Relaxed structures: PtBr2I2

In PtBr2I2, one I atom in 10 was replaced by Cl, Se or Te. All runs used one cell of 25 atoms, in which the atoms and the lattice relaxed.

PtBr2I2 (Cmmm), relaxed in HSE06+D3 (VASP):
{"group": "Cmmm", "cell": {"a": 8.33, "b": 9.216, "c": 3.959}, "sites": [["Br", "4g", 0.2023, 0.5, 0], ["I", "4j", 0, 0.1927, 0.5], ["Pt", "2a", 0, 0, 0]]}

PtBr2I2 (started in Cmmm), relaxed in rVV10 (our DFT code):
{"group": "C2/m", "cell": {"a": 8.371, "b": 9.024, "c": 4.054, "beta": 90.13}, "sites": [["Br", "4i", 0.1959, 0.5, 0.9983], ["I", "4h", 0, 0.204, 0.5], ["Pt", "2a", 0, 0, 0]]}

PtBr2I2 (started in Cmmm), relaxed in r2SCAN+D3(BJ)-ATM (our DFT code):
{"group": "C2/m", "cell": {"a": 8.329, "b": 9.151, "c": 3.977, "beta": 90.06}, "sites": [["Br", "4i", 0.2003, 0.5, 0.9991], ["I", "4h", 0, 0.197, 0.5], ["Pt", "2a", 0, 0, 0]]}

Cl substituting for I in PtBr2I2 (Cmmm), 1 in 10, relaxed in HSE06+D3 (VASP):
25
Lattice="0 -9.1856 0 -8.2935 0 -3.9071 4.1552 4.5928 -7.8318" pbc="T T T"
I -4.148 -2.789 -9.795
I -4.164 2.84 -9.8
I -0.026 -1.732 -9.729
I -0.016 1.801 -9.711
Br 1.696 -4.577 -7.865
Br -5.803 0 -7.883
Pt -4.142 -4.57 -7.825
Br -1.662 -4.589 -7.815
Br -2.48 0 -7.767
Pt -0.005 -0.022 -7.765
Br 2.468 -0.003 -7.801
I -4.136 -2.789 -5.854
I 0.005 -1.883 -5.871
Cl 0.005 1.481 -5.871
I -4.12 -6.346 -5.849
Pt 0.016 -0.022 -3.978
Br -6.644 -4.551 -3.913
Pt -4.16 -4.56 -3.881
Br -1.686 -4.577 -3.878
Br 1.673 -4.589 -3.927
Br -5.794 0.042 -3.905
Br -2.458 -0.003 -3.941
I 0.026 -7.385 -2.032
I 0.036 -1.732 -2.013
Pt 0.015 -9.152 -0.03

Cl substituting for I in PtBr2I2 (Cmmm), 1 in 10, relaxed in rVV10 (our DFT code):
25
Lattice="0 -8.9936 0 -8.3417 0 -3.9877 4.1977 4.4968 -8.0318" pbc="T T T"
I -4.203 -2.628 -10.024
I -0.083 -1.795 -9.975
I 0.049 1.866 -9.963
I -4.141 2.677 -10.026
Br 1.679 -4.544 -8.06
Br -5.778 0.036 -8.06
Pt -4.155 -4.475 -8.009
Br -1.608 -4.507 -7.973
Br -2.532 0.036 -7.959
Pt 0.006 -0.02 -7.966
Br 2.543 -0.024 -8
I -4.169 -6.316 -5.992
I -4.107 -2.628 -5.994
I 0.016 -1.935 -6.015
Cl 0.016 1.544 -6.015
Br 1.64 -4.507 -4.058
Pt 0.026 -0.02 -4.065
Pt -8.323 -8.962 -4.009
Pt -4.184 -4.465 -3.978
Br -1.647 -4.544 -3.97
Br -6.736 -4.398 -4.033
Br -2.51 -0.024 -4.03
Br -5.771 0.099 -3.954
I -0.017 -7.128 -2.068
I 0.115 -1.795 -2.055

Cl substituting for I in PtBr2I2 (Cmmm), 1 in 10, relaxed in r2SCAN+D3(BJ) (our DFT code):
25
Lattice="0 -9.1036 0 -8.2933 0 -3.9283 4.1504 4.5518 -7.8643" pbc="T T T"
I -4.166 -2.723 -9.838
I -0.049 -1.757 -9.779
I 0.007 1.827 -9.761
I -4.145 2.772 -9.841
Br 1.673 -4.57 -7.886
Pt -4.144 -4.529 -7.861
Br -5.793 0.019 -7.918
Br -1.649 -4.551 -7.845
Br -2.496 0.019 -7.805
Pt -0.007 -0.022 -7.807
Br 2.482 -0.012 -7.839
I -4.144 -6.331 -5.882
I -4.123 -2.723 -5.884
I 0.002 -1.899 -5.897
Cl 0.002 1.504 -5.897
Br -2.477 -0.012 -3.955
Pt 0.011 -0.022 -3.988
Br -1.669 -4.57 -3.909
Br 1.654 -4.551 -3.949
Br -6.659 -4.484 -3.935
Pt -4.159 -4.521 -3.905
Br -5.781 0.068 -3.923
I -0.003 -7.277 -2.033
I 0.054 -1.757 -2.016
Pt 0.013 -9.072 -0.025

Cl substituting for I in PtBr2I2 (Cmmm), 1 in 10, relaxed in r2SCAN+D3(BJ)-ATM (our DFT code):
25
Lattice="0 -9.1354 0 -8.3037 0 -3.9232 4.1641 4.5677 -7.8721" pbc="T T T"
I -4.158 -2.74 -9.839
I -0.031 -1.757 -9.782
I 0 1.828 -9.766
I -4.155 2.786 -9.844
Br 1.687 -4.567 -7.9
Pt -4.145 -4.548 -7.862
Br -5.798 0.011 -7.915
Br -1.648 -4.569 -7.845
Br -2.491 0.011 -7.809
Pt -0.001 -0.022 -7.81
Br 2.489 -0.001 -7.84
I -4.134 -6.349 -5.879
I -4.131 -2.74 -5.884
I 0.007 -1.9 -5.9
Cl 0.007 1.504 -5.9
Br 1.663 -4.569 -3.955
Br -2.474 -0.001 -3.96
Pt 0.016 -0.022 -3.991
Br -1.672 -4.567 -3.9
Br -6.664 -4.516 -3.937
Pt -4.163 -4.536 -3.902
Br -5.789 0.052 -3.914
I 0.015 -7.307 -2.035
I 0.046 -1.757 -2.019
Pt 0.013 -9.104 -0.026

Se substituting for I in PtBr2I2 (Cmmm), 1 in 10, spin-polarized, relaxed in HSE06+D3 (VASP):
25
Lattice="0 -9.2591 0 -8.3278 0 -3.9232 4.1723 4.6296 -7.8636" pbc="T T T"
I -4.138 -2.843 -9.824
I 0.01 -1.771 -9.811
I -0.014 1.793 -9.78
I -4.167 2.86 -9.839
Pt -4.159 -4.633 -7.857
Br 1.7 -4.617 -7.883
Br -5.84 0.048 -7.93
Br -1.678 -4.655 -7.832
Br -2.477 0.048 -7.784
Pt 0 0.006 -7.791
Br 2.474 0.055 -7.793
I -4.15 -6.399 -5.874
I -4.18 -2.843 -5.89
I 0.005 -1.837 -5.895
Se 0.005 1.559 -5.895
Br 1.688 -4.655 -3.958
Pt 0.01 0.006 -3.999
Br -2.464 0.055 -3.997
Br -6.651 -4.639 -3.906
Pt -4.17 -4.614 -3.902
Br -1.69 -4.617 -3.907
Br -5.839 -0.01 -3.944
I 0.024 -7.466 -2.01
I 0 -1.771 -1.979
Pt 0.008 -9.244 -0.025

Se substituting for I in PtBr2I2 (Cmmm), 1 in 10, spin-polarized, relaxed in rVV10 (our DFT code):
25
Lattice="0 -9.0097 0 -8.3171 0 -4.0054 4.1849 4.5049 -8.0662" pbc="T T T"
I -4.268 2.631 -10.085
I -4.094 -2.69 -10.048
I 0.112 -1.807 -10.026
I -0.09 1.87 -10.049
Br 1.63 -4.431 -8.087
Br -5.764 0.017 -8.081
Pt -4.143 -4.564 -8.044
Br -1.597 -4.587 -8.027
Br -2.521 0.017 -8.007
Pt 0.021 0.077 -7.966
Br 2.561 0.115 -8.013
I -4.017 -6.379 -6.003
I -4.192 -2.69 -6.04
I 0.016 -1.84 -6.041
Se 0.016 1.705 -6.041
Br 1.628 -4.587 -4.055
Br -2.53 0.115 -4.069
Pt 0.011 0.077 -4.116
Br -6.681 -4.612 -4.021
Pt -4.14 -4.506 -3.996
Br -1.598 -4.431 -3.996
Br -5.79 -0.107 -4.001
I -0.08 -1.807 -2.056
I 0.122 -7.139 -2.034
Pt -0.014 -0.001 -0.021

Se substituting for I in PtBr2I2 (Cmmm), 1 in 10, spin-polarized, relaxed in r2SCAN+D3(BJ) (our DFT code):
25
Lattice="0 -9.1078 0 -8.2954 0 -3.9381 4.1548 4.5539 -7.8908" pbc="T T T"
I -4.128 -2.754 -9.856
I -4.169 2.748 -9.877
I 0.022 -1.784 -9.833
I -0.013 1.825 -9.825
Pt -4.143 -4.574 -7.885
Br -1.647 -4.596 -7.862
Br 1.656 -4.547 -7.9
Br -5.798 0.045 -7.943
Br -2.489 0.045 -7.827
Pt 0.005 0.033 -7.81
Br 2.496 0.058 -7.831
I -4.118 -6.36 -5.893
I -4.159 -2.754 -5.914
I 0.004 -1.841 -5.916
Se 0.004 1.608 -5.916
Br 1.656 -4.596 -3.969
Br -5.803 -0.018 -3.954
Pt 0.004 0.033 -4.022
Br -2.487 0.058 -4.001
Br -6.638 -4.572 -3.925
Pt -4.144 -4.544 -3.918
Br -1.648 -4.547 -3.931
I 0.021 -7.283 -2.007
I -0.014 -1.784 -1.999
Pt -0.003 0.01 -0.023

Se substituting for I in PtBr2I2 (Cmmm), 1 in 10, spin-polarized, relaxed in r2SCAN+D3(BJ)-ATM (our DFT code):
25
Lattice="0 -9.1564 0 -8.3104 0 -3.9364 4.1676 4.5782 -7.8986" pbc="T T T"
I -4.129 -2.776 -9.861
I -4.166 2.773 -9.882
I 0.023 -1.785 -9.841
I -0.01 1.825 -9.829
Pt -4.148 -4.596 -7.888
Br -1.65 -4.62 -7.862
Br 1.672 -4.569 -7.913
Br -5.808 0.047 -7.948
Br -2.488 0.047 -7.829
Pt 0.008 0.029 -7.815
Br 2.5 0.056 -7.834
I -4.129 -6.383 -5.895
I -4.167 -2.776 -5.916
I 0.007 -1.847 -5.92
Se 0.007 1.602 -5.92
Br 1.665 -4.62 -3.978
Br -5.814 -0.016 -3.952
Pt 0.007 0.029 -4.025
Br -2.485 0.056 -4.006
Br -6.65 -4.594 -3.926
Pt -4.154 -4.567 -3.918
Br -1.657 -4.569 -3.927
I 0.025 -7.331 -2.011
I -0.009 -1.785 -1.999
Pt 0.001 0.011 -0.024

Te substituting for I in PtBr2I2 (Cmmm), 1 in 10, spin-polarized, relaxed in HSE06+D3 (VASP):
25
Lattice="0 -9.2194 0 -8.3366 0 -3.9586 4.1724 4.6097 -7.9256" pbc="T T T"
I -4.153 -2.859 -9.888
I -4.155 2.805 -9.913
Br -5.868 0.098 -7.966
Pt -4.166 -4.655 -7.922
Br -1.684 -4.672 -7.899
Br 1.678 -4.655 -7.909
Pt 0.012 0.049 -7.903
Br -2.463 0.098 -7.878
Br 2.484 0.07 -7.867
Pt 4.164 4.59 -7.928
I -4.178 -2.859 -5.957
I -4.177 -6.414 -5.932
I 0.002 -1.725 -5.943
Te 0.002 1.783 -5.943
Br -1.673 -4.655 -3.976
Br 1.689 -4.672 -3.987
Pt -4.159 -4.629 -3.958
Br -5.87 -0.023 -3.982
Pt -0.007 0.049 -3.983
Br -2.479 0.07 -4.018
Br -6.634 -4.633 -3.937
I -0.022 -7.44 -1.959
I -4.158 -6.41 -1.997
I -4.146 -2.83 -2.001
I -0.01 -1.8 -1.963

Te substituting for I in PtBr2I2 (Cmmm), 1 in 10, spin-polarized, relaxed in rVV10 (our DFT code):
25
Lattice="0 -8.9911 0 -8.3502 0 -4.0465 4.19 4.4955 -8.1242" pbc="T T T"
I -4.247 2.614 -10.154
I -4.144 -2.69 -10.127
Pt -4.166 -4.556 -8.112
Br -1.621 -4.561 -8.114
Br 1.614 -4.48 -8.115
Br -5.809 0.04 -8.116
Br -2.523 0.04 -8.107
Pt 0.017 0.083 -8.078
Br 2.557 0.08 -8.069
Pt 4.165 4.471 -8.127
I -4.085 -6.377 -6.069
I -4.188 -2.69 -6.097
I 0.009 -1.763 -6.088
Te 0.009 1.903 -6.088
Br 1.639 -4.561 -4.063
Pt -4.147 -4.52 -4.05
Br -1.596 -4.48 -4.062
Br -5.839 -0.087 -4.051
Br -2.539 0.08 -4.107
Pt 0.001 0.083 -4.098
Br -6.683 -4.582 -4.048
I 0.047 -7.146 -2.005
I -4.109 -6.345 -2.024
I -4.219 -2.65 -2.048
I -0.063 -1.85 -2.028

Te substituting for I in PtBr2I2 (Cmmm), 1 in 10, spin-polarized, relaxed in r2SCAN+D3(BJ) (our DFT code):
25
Lattice="0 -9.0892 0 -8.3068 0 -3.9701 4.161 4.5446 -7.956" pbc="T T T"
I -4.139 -2.769 -9.925
I -4.163 2.716 -9.948
Br -5.82 0.07 -7.973
Pt 4.146 4.526 -7.959
Pt -4.149 -4.591 -7.95
Br -1.652 -4.605 -7.937
Br 1.645 -4.571 -7.943
Br -2.478 0.07 -7.926
Pt 0.013 0.06 -7.923
Br 2.502 0.066 -7.9
I -4.135 -6.373 -5.951
I -4.158 -2.769 -5.975
I 0.005 -1.745 -5.965
Te 0.005 1.822 -5.965
Br -6.626 -4.584 -3.957
Pt -4.137 -4.563 -3.97
Br -1.636 -4.571 -3.987
Br 1.662 -4.605 -3.993
Br -5.833 -0.04 -3.986
Br -2.493 0.066 -4.03
Pt -0.004 0.06 -4.006
I -0.007 -7.284 -1.968
I -4.127 -6.362 -1.995
I -4.145 -2.739 -2.006
I -0.025 -1.818 -1.979

Te substituting for I in PtBr2I2 (Cmmm), 1 in 10, spin-polarized, relaxed in r2SCAN+D3(BJ)-ATM (our DFT code):
25
Lattice="0 -9.1369 0 -8.3262 0 -3.973 4.1709 4.5685 -7.9621" pbc="T T T"
I -4.169 2.737 -9.956
I -4.146 -2.794 -9.932
Pt -4.158 -4.617 -7.956
Br -5.838 0.075 -7.983
Pt 4.157 4.549 -7.966
Br -1.661 -4.631 -7.941
Br 1.655 -4.596 -7.949
Br -2.479 0.075 -7.928
Pt 0.014 0.061 -7.929
Br 2.503 0.068 -7.906
I -4.148 -6.4 -5.955
I -4.171 -2.794 -5.979
I 0.005 -1.745 -5.969
Te 0.005 1.822 -5.969
Br -6.638 -4.608 -3.958
Pt -4.147 -4.588 -3.973
Br -1.645 -4.596 -3.99
Br 1.67 -4.631 -3.998
Br -5.85 -0.039 -3.991
Br -2.494 0.068 -4.032
Pt -0.004 0.061 -4.009
I -0.007 -7.331 -1.969
I -4.138 -6.387 -1.997
I -4.155 -2.762 -2.007
I -0.023 -1.819 -1.98
